Relaxed structures: ScTa2Ga4

Biaxial strain was applied to ScTa2Ga4 in the (001) plane. Positive strain is tensile. The atoms and the rest of the lattice relaxed, so that the only stress is the imposed one.

ScTa2Ga4 (I4/mmm), relaxed in LDA+SOC (our DFT code):
{"group": "I4/mmm", "cell": {"a": 6.493, "c": 5.433}, "sites": [["Ga", "8h", 0.199, 0.199, 0.5], ["Sc", "2a", 0, 0, 0], ["Ta", "4d", 0, 0.5, 0.25]]}

ScTa2Ga4 (I4/mmm), relaxed in r2SCAN+SOC (our DFT code):
{"group": "I4/mmm", "cell": {"a": 6.596, "c": 5.499}, "sites": [["Ga", "8h", 0.1984, 0.1984, 0.5], ["Sc", "2a", 0, 0, 0], ["Ta", "4d", 0, 0.5, 0.25]]}

ScTa2Ga4 (I4/mmm), -1.5% biaxial strain in the (001) plane, relaxed in r2SCAN (our DFT code):
{"group": "I4/mmm", "cell": {"a": 6.501, "c": 5.543}, "sites": [["Ga", "8h", 0.1981, 0.1981, 0.5], ["Sc", "2a", 0, 0, 0], ["Ta", "4d", 0, 0.5, 0.25]]}

ScTa2Ga4 (I4/mmm), -1.5% biaxial strain in the (001) plane, relaxed in PBEsol (Quantum ESPRESSO):
{"group": "I4/mmm", "cell": {"a": 6.472, "c": 5.519}, "sites": [["Ga", "8h", 0.1987, 0.1987, 0.5], ["Sc", "2a", 0, 0, 0], ["Ta", "4d", 0, 0.5, 0.25]]}

ScTa2Ga4 (I4/mmm), -1.5% biaxial strain in the (001) plane, relaxed in LDA+SOC (our DFT code):
{"group": "I4/mmm", "cell": {"a": 6.397, "c": 5.484}, "sites": [["Ga", "8h", 0.1986, 0.1986, 0.5], ["Sc", "2a", 0, 0, 0], ["Ta", "4d", 0, 0.5, 0.25]]}

ScTa2Ga4 (I4/mmm), -1.5% biaxial strain in the (001) plane, relaxed in r2SCAN+SOC (our DFT code):
{"group": "I4/mmm", "cell": {"a": 6.497, "c": 5.545}, "sites": [["Ga", "8h", 0.198, 0.198, 0.5], ["Sc", "2a", 0, 0, 0], ["Ta", "4d", 0, 0.5, 0.25]]}

ScTa2Ga4 (I4/mmm), -1.5% biaxial strain in the (001) plane, relaxed in HSE06 (our DFT code):
{"group": "I4/mmm", "cell": {"a": 6.518, "c": 5.547}, "sites": [["Ga", "8h", 0.1989, 0.1989, 0.5], ["Sc", "2a", 0, 0, 0], ["Ta", "4d", 0, 0.5, 0.25]]}

ScTa2Ga4 (I4/mmm), -0.75% biaxial strain in the (001) plane, relaxed in r2SCAN (our DFT code):
{"group": "I4/mmm", "cell": {"a": 6.55, "c": 5.519}, "sites": [["Ga", "8h", 0.1982, 0.1982, 0.5], ["Sc", "2a", 0, 0, 0], ["Ta", "4d", 0, 0.5, 0.25]]}

ScTa2Ga4 (I4/mmm), -0.75% biaxial strain in the (001) plane, relaxed in PBEsol (Quantum ESPRESSO):
{"group": "I4/mmm", "cell": {"a": 6.522, "c": 5.495}, "sites": [["Ga", "8h", 0.1989, 0.1989, 0.5], ["Sc", "2a", 0, 0, 0], ["Ta", "4d", 0, 0.5, 0.25]]}

ScTa2Ga4 (I4/mmm), -0.75% biaxial strain in the (001) plane, relaxed in LDA+SOC (our DFT code):
{"group": "I4/mmm", "cell": {"a": 6.446, "c": 5.457}, "sites": [["Ga", "8h", 0.1988, 0.1988, 0.5], ["Sc", "2a", 0, 0, 0], ["Ta", "4d", 0, 0.5, 0.25]]}

ScTa2Ga4 (I4/mmm), -0.75% biaxial strain in the (001) plane, relaxed in r2SCAN+SOC (our DFT code):
{"group": "I4/mmm", "cell": {"a": 6.546, "c": 5.522}, "sites": [["Ga", "8h", 0.1982, 0.1982, 0.5], ["Sc", "2a", 0, 0, 0], ["Ta", "4d", 0, 0.5, 0.25]]}

ScTa2Ga4 (I4/mmm), -0.75% biaxial strain in the (001) plane, relaxed in HSE06 (our DFT code):
{"group": "I4/mmm", "cell": {"a": 6.567, "c": 5.526}, "sites": [["Ga", "8h", 0.1992, 0.1992, 0.5], ["Sc", "2a", 0, 0, 0], ["Ta", "4d", 0, 0.5, 0.25]]}

ScTa2Ga4 (I4/mmm), +0.75% biaxial strain in the (001) plane, relaxed in r2SCAN (our DFT code):
{"group": "I4/mmm", "cell": {"a": 6.649, "c": 5.475}, "sites": [["Ga", "8h", 0.1987, 0.1987, 0.5], ["Sc", "2a", 0, 0, 0], ["Ta", "4d", 0, 0.5, 0.25]]}

ScTa2Ga4 (I4/mmm), +0.75% biaxial strain in the (001) plane, relaxed in PBEsol (Quantum ESPRESSO):
{"group": "I4/mmm", "cell": {"a": 6.62, "c": 5.449}, "sites": [["Ga", "8h", 0.1992, 0.1992, 0.5], ["Sc", "2a", 0, 0, 0], ["Ta", "4d", 0, 0.5, 0.25]]}

ScTa2Ga4 (I4/mmm), +0.75% biaxial strain in the (001) plane, relaxed in LDA+SOC (our DFT code):
{"group": "I4/mmm", "cell": {"a": 6.543, "c": 5.41}, "sites": [["Ga", "8h", 0.1992, 0.1992, 0.5], ["Sc", "2a", 0, 0, 0], ["Ta", "4d", 0, 0.5, 0.25]]}

ScTa2Ga4 (I4/mmm), +0.75% biaxial strain in the (001) plane, relaxed in r2SCAN+SOC (our DFT code):
{"group": "I4/mmm", "cell": {"a": 6.645, "c": 5.479}, "sites": [["Ga", "8h", 0.1987, 0.1987, 0.5], ["Sc", "2a", 0, 0, 0], ["Ta", "4d", 0, 0.5, 0.25]]}

ScTa2Ga4 (I4/mmm), +0.75% biaxial strain in the (001) plane, relaxed in HSE06 (our DFT code):
{"group": "I4/mmm", "cell": {"a": 6.667, "c": 5.487}, "sites": [["Ga", "8h", 0.1997, 0.1997, 0.5], ["Sc", "2a", 0, 0, 0], ["Ta", "4d", 0, 0.5, 0.25]]}

ScTa2Ga4 (I4/mmm), +1.5% biaxial strain in the (001) plane, relaxed in r2SCAN (our DFT code):
{"group": "I4/mmm", "cell": {"a": 6.699, "c": 5.456}, "sites": [["Ga", "8h", 0.1989, 0.1989, 0.5], ["Sc", "2a", 0, 0, 0], ["Ta", "4d", 0, 0.5, 0.25]]}

ScTa2Ga4 (I4/mmm), +1.5% biaxial strain in the (001) plane, relaxed in PBEsol (Quantum ESPRESSO):
{"group": "I4/mmm", "cell": {"a": 6.67, "c": 5.428}, "sites": [["Ga", "8h", 0.1994, 0.1994, 0.5], ["Sc", "2a", 0, 0, 0], ["Ta", "4d", 0, 0.5, 0.25]]}

ScTa2Ga4 (I4/mmm), +1.5% biaxial strain in the (001) plane, relaxed in LDA+SOC (our DFT code):
{"group": "I4/mmm", "cell": {"a": 6.592, "c": 5.388}, "sites": [["Ga", "8h", 0.1994, 0.1994, 0.5], ["Sc", "2a", 0, 0, 0], ["Ta", "4d", 0, 0.5, 0.25]]}

ScTa2Ga4 (I4/mmm), +1.5% biaxial strain in the (001) plane, relaxed in r2SCAN+SOC (our DFT code):
{"group": "I4/mmm", "cell": {"a": 6.695, "c": 5.46}, "sites": [["Ga", "8h", 0.199, 0.199, 0.5], ["Sc", "2a", 0, 0, 0], ["Ta", "4d", 0, 0.5, 0.25]]}

ScTa2Ga4 (I4/mmm), +1.5% biaxial strain in the (001) plane, relaxed in HSE06 (our DFT code):
{"group": "I4/mmm", "cell": {"a": 6.716, "c": 5.47}, "sites": [["Ga", "8h", 0.2, 0.2, 0.5], ["Sc", "2a", 0, 0, 0], ["Ta", "4d", 0, 0.5, 0.25]]}

ScTa2Ga4 (I4/mmm), +1.5% biaxial strain in the (001) plane, other dimensions held, relaxed in r2SCAN (our DFT code):
{"group": "I4/mmm", "cell": {"a": 6.699, "c": 5.496}, "sites": [["Ga", "8h", 0.1991, 0.1991, 0.5], ["Sc", "2a", 0, 0, 0], ["Ta", "4d", 0, 0.5, 0.25]]}

ScTa2Ga4 (I4/mmm), +1.5% biaxial strain in the (001) plane, other dimensions held, relaxed in PBEsol (Quantum ESPRESSO):
{"group": "I4/mmm", "cell": {"a": 6.67, "c": 5.471}, "sites": [["Ga", "8h", 0.1996, 0.1996, 0.5], ["Sc", "2a", 0, 0, 0], ["Ta", "4d", 0, 0.5, 0.25]]}

ScTa2Ga4 (I4/mmm), +1.5% biaxial strain in the (001) plane, other dimensions held, relaxed in LDA+SOC (our DFT code):
{"group": "I4/mmm", "cell": {"a": 6.592, "c": 5.432}, "sites": [["Ga", "8h", 0.1996, 0.1996, 0.5], ["Sc", "2a", 0, 0, 0], ["Ta", "4d", 0, 0.5, 0.25]]}

ScTa2Ga4 (I4/mmm), +1.5% biaxial strain in the (001) plane, other dimensions held, relaxed in r2SCAN+SOC (our DFT code):
{"group": "I4/mmm", "cell": {"a": 6.695, "c": 5.5}, "sites": [["Ga", "8h", 0.1991, 0.1991, 0.5], ["Sc", "2a", 0, 0, 0], ["Ta", "4d", 0, 0.5, 0.25]]}

ScTa2Ga4 (I4/mmm), +1.5% biaxial strain in the (001) plane, other dimensions held, relaxed in HSE06 (our DFT code):
{"group": "I4/mmm", "cell": {"a": 6.716, "c": 5.507}, "sites": [["Ga", "8h", 0.2002, 0.2002, 0.5], ["Sc", "2a", 0, 0, 0], ["Ta", "4d", 0, 0.5, 0.25]]}
